Hexagonal Ti4ZnSnN2 from first principles

The starting structure is that of Ti2AlN (P6_3/mmc), with Al replaced by equal parts of Zn and Sn in one ordered arrangement.

How was it computed?
Structure relaxed by LDA in the program GPAW. Relaxed separately: the machine-learned potential PET-OMAD-S and optB86b-vdW (VASP).

Computing times, on virtual CPUs of a shared server
Method | k-points | One run
LDA (GPAW) | 15×15×3 | 2.5 min on 6 CPUs
optB86b-vdW (VASP) | 15×15×3 | not given
MS2 (VASP) | 15×15×3 | not given
PET-OMAD-S | n/a | under 1 s on 1 CPU
One run is the wall time to compute the 8-atom cell from scratch, at fixed geometry with those k-points, plus any analysis of its bands, orbitals and charges, which differs between methods.

The density of states is a broadened average over interpolated bands, and can be 20% or more from the value at the Fermi level itself.

Where are the atoms?
The crystal is hexagonal (P-6m2). Its primitive cell in POSCAR format:
Ti4ZnSnN2
1.0
-1.5092 2.614 0
-1.5092 -2.614 0
0 0 13.2169
N Ti Zn Sn
2 4 1 1
Direct
0.6667 0.3333 0.758
0.6667 0.3333 0.242
0 0 0.8394
0.3333 0.6667 0.3272
0.3333 0.6667 0.6728
0 0 0.1606
0.3333 0.6667 0
0 0 0.5

What is known of its stability?
At 0 K, PET-OMAD-S finds no imaginary vibration in a supercell of 32 atoms.

What does the calculation predict?
Property | Method and value
Formation energy (eV/atom) | LDA gives −1.294, PET-OMAD-S gives −1.209
Volume per atom (Å³) | LDA gives 13.04, PET-OMAD-S gives 13.33, optB86b-vdW gives 13.64
Bulk modulus (GPa) | PET-OMAD-S gives 140
Density of states at E_F (states/eV per atom) | LDA gives 0.56, optB86b-vdW gives 0.59

It has no band gap in LDA, and the states at the Fermi level are mainly Ti d.